Relaxed structures: Hf6RuAl2

One point defect at a time was put into Hf6RuAl2: Al vacancy; Hf vacancy (13-fold site). The perfect cell has 27 atoms. Its lattice was held, and the atoms relaxed.

Hf6RuAl2 (P-62m), relaxed in r2SCAN:
{"group": "P-62m", "cell": {"a": 7.937, "c": 3.277}, "sites": [["Al", "2d", "1/3", "2/3", 0.5], ["Hf", "3f", 0, 0.6046, 0], ["Hf", "3g", 0, 0.2624, 0.5], ["Ru", "1a", 0, 0, 0]]}

Hf6RuAl2 (P-62m), relaxed in PBEsol:
{"group": "P-62m", "cell": {"a": 7.882, "c": 3.243}, "sites": [["Al", "2d", "1/3", "2/3", 0.5], ["Hf", "3f", 0, 0.3946, 0], ["Hf", "3g", 0, 0.7361, 0.5], ["Ru", "1a", 0, 0, 0]]}

A neutral Al vacancy in Hf6RuAl2 (P-62m), 27-atom cell, relaxed in r2SCAN:
{"group": "P-6", "cell": {"a": 7.937, "c": 9.831}, "sites": [["Al", "1c", "1/3", "2/3", 0], ["Al", "2h", "1/3", "2/3", 0.313], ["Al", "2i", "2/3", "1/3", 0.3529], ["Hf", "3j", 0.014, 0.265, 0], ["Hf", "3k", 0.0182, 0.6138, 0.5], ["Hf", "6l", 0.2621, 0.0001, 0.3311], ["Hf", "6l", 0.4112, 0.3905, 0.1644], ["Ru", "1b", 0, 0, 0.5], ["Ru", "2g", 0, 0, 0.1663]]}

A neutral Al vacancy in Hf6RuAl2 (P-62m), 27-atom cell, relaxed in PBEsol:
{"group": "P-6", "cell": {"a": 7.882, "c": 9.729}, "sites": [["Al", "1c", "1/3", "2/3", 0], ["Al", "2h", "1/3", "2/3", 0.3157], ["Al", "2i", "2/3", "1/3", 0.3506], ["Hf", "3j", 0.0116, 0.2671, 0], ["Hf", "3k", 0.0151, 0.6136, 0.5], ["Hf", "6l", 0.0002, 0.2636, 0.3308], ["Hf", "6l", 0.4087, 0.3898, 0.164], ["Ru", "1b", 0, 0, 0.5], ["Ru", "2g", 0, 0, 0.1654]]}

A neutral Hf vacancy (13-fold site) in Hf6RuAl2 (P-62m), 27-atom cell, relaxed in r2SCAN:
{"group": "C2", "cell": {"a": 13.747, "b": 7.937, "c": 9.831, "beta": 90.0}, "sites": [["Al", "4c", 0.1638, 0.5025, 0.3419], ["Al", "4c", 0.1638, 0.5025, 0.6581], ["Al", "4c", 0.1681, 0.5009, 0.0001], ["Hf", "2a", 0, 0.266, 0], ["Hf", "4c", 0, 0.2648, 0.3306], ["Hf", "4c", 0, 0.6053, 0.8439], ["Hf", "4c", 0.1301, 0.874, 0], ["Hf", "4c", 0.1304, 0.8708, 0.3334], ["Hf", "4c", 0.1305, 0.8707, 0.6665], ["Hf", "4c", 0.196, 0.1933, 0.5], ["Hf", "4c", 0.1991, 0.2001, 0.8265], ["Hf", "4c", 0.1991, 0.2, 0.1735], ["Ru", "2b", 0, 0.0139, 0.5], ["Ru", "4c", 0, 0.0029, 0.8298]]}

A neutral Hf vacancy (13-fold site) in Hf6RuAl2 (P-62m), 27-atom cell, relaxed in PBEsol:
{"group": "C2", "cell": {"a": 13.652, "b": 7.882, "c": 9.729, "beta": 90.0}, "sites": [["Al", "4c", 0.1634, 0.5026, 0.6571], ["Al", "4c", 0.1635, 0.5026, 0.3428], ["Al", "4c", 0.1682, 0.5016, 0], ["Hf", "2a", 0, 0.2673, 0], ["Hf", "4c", 0, 0.2659, 0.3321], ["Hf", "4c", 0, 0.6071, 0.8432], ["Hf", "4c", 0.1311, 0.8742, 0], ["Hf", "4c", 0.1315, 0.8693, 0.3338], ["Hf", "4c", 0.1315, 0.8693, 0.6662], ["Hf", "4c", 0.1953, 0.1931, 0.5], ["Hf", "4c", 0.1984, 0.1999, 0.8268], ["Hf", "4c", 0.1985, 0.1999, 0.1732], ["Ru", "2b", 0, 0.0117, 0.5], ["Ru", "4c", 0, 0.0028, 0.1704]]}
